Crystal record: BaSrCrBiSe6 (F-43m)

This crystal was derived from BaSrCrBiO6 (F-43m) by replacing O by Se.

Quantum ESPRESSO relaxed the cell in PBE, with GBRV 1.5 ultrasoft PBE pseudopotentials, cutoffs of 45 Ry for the orbitals and 360 Ry for the density, and Gaussian smearing of 0.1 eV. That geometry also served for LDA+U (VASP; U = 3.5 eV on Cr d) and LAK (VASP).

Computing times, on virtual CPUs of a shared server
Method | k-points | One run
PBE (Quantum ESPRESSO) | 5×5×5 | 2.7 min on 8 CPUs
LDA+U (VASP) | 5×5×5 | not given
LAK (VASP) | 5×5×5 | not given
One run is the wall time to compute the 10-atom cell from scratch, at fixed geometry with those k-points, plus any analysis of its bands, orbitals and charges, which differs between methods.

A machine-learned potential finds that this structure, once disturbed, distorts and gains at least 184 meV per atom. The density of states is a broadened average over interpolated bands, and can be 20% or more from the value at the Fermi level itself. The spins were started parallel, and another order may lie lower.

data_BaSrCrBiSe6
_symmetry_space_group_name_H-M 'F-43m'
_symmetry_Int_Tables_number 216
_cell_length_a 10.522
_cell_length_b 10.522
_cell_length_c 10.522
_cell_angle_alpha 90
_cell_angle_beta 90
_cell_angle_gamma 90
loop_
_atom_site_label
_atom_site_fract_x
_atom_site_fract_y
_atom_site_fract_z
Se1 0 0 0.2659
Cr1 0 0 0.5
Sr1 0.25 0.25 0.75
Ba1 0.25 0.25 0.25
Bi1 0 0 0

Property | PBE | LDA+U | LAK
Formation energy (eV/atom) | −0.764 | n/a | n/a
Spin moment per atom (μB) | 0.25 | 0.30 | 0.31
Volume per atom (Å³) | 29.13 | n/a | n/a
Density of states at E_F (states/eV per atom) | 0.88 | 0.61 | 0.72

It has no band gap in PBE, and the states at the Fermi level are mainly Se p and Cr d.